Relaxed structures: AlF3

In AlF3, a fraction x of the F atoms was replaced by Cl. Every composition used one cell of 8 atoms with 6 of these sites, and the atoms and the lattice relaxed.

Al2ClF5 (I4/mmm), unstable to distortion according to a learned potential, relaxed in r2SCAN (VASP):
{"group": "I4/mmm", "cell": {"a": 5.056, "c": 8.325}, "sites": [["Al", "4e", 0, 0, 0.2739], ["Cl", "2a", 0, 0, 0], ["F", "2b", 0, 0, 0.5], ["F", "8f", 0.25, 0.25, 0.25]]}

Al2ClF5 (I4/mmm), unstable to distortion according to a learned potential, relaxed in PBEsol (VASP):
{"group": "I4/mmm", "cell": {"a": 5.085, "c": 8.312}, "sites": [["Al", "4e", 0, 0, 0.2266], ["Cl", "2b", 0, 0, 0.5], ["F", "2a", 0, 0, 0], ["F", "8f", 0.25, 0.25, 0.25]]}

Al2Cl3F3 (Fmmm), unstable to distortion according to a learned potential, relaxed in PBEsol (VASP):
{"group": "Fmmm", "cell": {"a": 7.195, "b": 8.253, "c": 9.304}, "sites": [["Al", "8h", 0, 0.2261, 0], ["Cl", "4b", 0, 0, 0.5], ["Cl", "8c", 0, 0.25, 0.25], ["F", "4a", 0, 0, 0], ["F", "8e", 0.25, 0.25, 0]]}

Al2Cl5F (I4/mmm), unstable to distortion according to a learned potential, relaxed in PBEsol (VASP):
{"group": "I4/mmm", "cell": {"a": 6.581, "c": 8.221}, "sites": [["Al", "4e", 0, 0, 0.2255], ["Cl", "2b", 0, 0, 0.5], ["Cl", "8f", 0.25, 0.25, 0.25], ["F", "2a", 0, 0, 0]]}

AlCl3 (Pm-3m), relaxed in r2SCAN (VASP):
{"group": "Pm-3m", "cell": {"a": 4.644}, "sites": [["Al", "1a", 0, 0, 0], ["Cl", "3d", 0, 0, 0.5]]}

AlCl3 (Pm-3m), relaxed in PBEsol (VASP):
{"group": "Pm-3m", "cell": {"a": 4.638}, "sites": [["Al", "1a", 0, 0, 0], ["Cl", "3d", 0, 0, 0.5]]}
